Ir6Cd3Al2Ga (Cmmm)

This crystal was derived from Ir2ZnAl (P4/mmm) by replacing Zn by Cd, then replacing 33.3% of the Al by Ga in an ordered pattern.

How was it computed?
Structure relaxed by r2SCAN in our DFT code. Relaxed separately: the hybrid HSE06 (our DFT code), PBEsol (our DFT code) and r2SCAN+SOC (our DFT code).

Computing times, on virtual CPUs of a shared AMD EPYC server
Method | k-points | One run
r2SCAN (our DFT code) | 8×5×8 | 1.9 min on 1 CPU
PBEsol (our DFT code) | 8×5×8 | 57 s on 1 CPU
MS-B86bl (VASP) | 8×5×8 | not given
r2SCAN+SOC (our DFT code) | 8×5×8 | 87 s on 4 CPUs
HSE06 (our DFT code) | 8×5×8 | 61 s on 12 CPUs
One run is the wall time to compute the 12-atom cell from scratch, at fixed geometry with those k-points, plus any analysis of its bands, orbitals and charges, which differs between methods.

HSE06 tends to make a metal's bands too wide and its moments too large, so a GGA is often nearer to measurement. The density of states is a broadened average over interpolated bands, and can be 20% or more from the value at the Fermi level itself. The k-mesh alone can make changes of about 3% in the density of states, so its trend here is hardly resolved.

Where are the atoms?
Orthorhombic, Cmmm (No. 65), with a = 4.276 Å, b = 12.817 Å, c = 6.583 Å
Ga 2c (0, 1/2, 1/2)
Al 4j (0, 0.1677, 1/2)
Cd 2b (0, 1/2, 0), 4i (0, 0.1666, 0)
Ir 4k (0, 0, 0.282), 8n (0, 0.3331, 0.281)

What does the calculation predict?
Property | r2SCAN | HSE06 | PBEsol | r2SCAN+SOC
Formation energy (eV/atom) | −0.353 | −0.443 | −0.279 | −0.328
Volume per atom (Å³) | 15.03 | 14.96 | 14.85 | 15.05
Bulk modulus (GPa) | n/a | n/a | 209 | n/a
Density of states within 0.4 eV of E_F (states/eV per atom) | 0.37 | 0.23 | 0.46 | 0.43
Shear modulus (GPa) | n/a | n/a | 83 | n/a
Debye temperature from elasticity (K) | n/a | n/a | 319 | n/a

It has no band gap in r2SCAN, and the states at the Fermi level are mainly Ir d. It has none in HSE06 either.

What is known of its stability?
At 0 K, r2SCAN finds no imaginary vibration at the zone centre.